Trigonal Ca2Zn3Se2Te3 from first principles

This crystal was modelled from Mg2Zn3Se2Te3 (R3m; itself made from ZnTe by substitution) by replacing Mg by Ca.

PBE: plane-wave DFT (our DFT code), gave the structure
HSE06: hybrid DFT (our DFT code), at the PBE geometry
PBEsol+U: plane-wave DFT (VASP; U = 5 eV on Zn d), at the PBE geometry
PET-OMAD-S: machine-learned potential, relaxed for itself

Computing times, on virtual CPUs of a shared Intel Xeon (Granite Rapids) server
Method | k-points | One run
PBE (our DFT code) | 6×6×6 | 77 s on 1 CPU
PBEsol+U (VASP) | 6×6×6 | not given
r2SCAN (our DFT code) | 6×6×6 | 2.4 min on 2 CPUs
HSE06 (our DFT code) | 4×4×4 | 4.8 min on 6 CPUs
PET-OMAD-S | n/a | under 1 s on 1 CPU
One run is the wall time to compute the 10-atom cell from scratch, at fixed geometry with those k-points, plus any analysis of its bands, orbitals and charges, which differs between methods.

A machine-learned potential finds that this structure, once disturbed, distorts and gains at least 64 meV per atom. Spin-orbit coupling is left out of the properties listed below, though the crystal holds Te.

The crystal is trigonal (R3m). Its primitive cell in POSCAR format:
Ca2Zn3Se2Te3
1.0
4.4239 0 0
-2.212 -3.8312 0
0 2.5542 -18.7986
Ca Zn Se Te
2 3 2 3
Direct
0.694 0.388 0.082
0.0984 0.1968 0.2952
0.5056 0.0111 0.5167
0.9014 0.8028 0.7042
0.2972 0.5944 0.8916
0.0478 0.0957 0.1435
0.643 0.2861 0.9291
0.4584 0.9168 0.3752
0.8541 0.7082 0.5623
0.25 0.5001 0.7501

At 0 K, PBE finds a vibration that is very soft or unstable.

Property | Method and value
Band gap (eV) | PBE gives 0.59, HSE06 gives 1.37, PBEsol+U gives 0.62
Formation energy (eV/atom) | PBE gives −0.897, PET-OMAD-S gives −0.843
Volume per atom (Å³) | PBE gives 31.86, PET-OMAD-S gives 30.31
Harmonic-mean electron mass (m_e) | PBE gives 0.143, PBEsol+U gives 0.145
Harmonic-mean hole mass (m_e) | PBE gives 0.38, PBEsol+U gives 0.46
Highest TO phonon at Γ (cm⁻¹) | PBE gives 253, PET-OMAD-S gives 266

In PBE the gap is direct.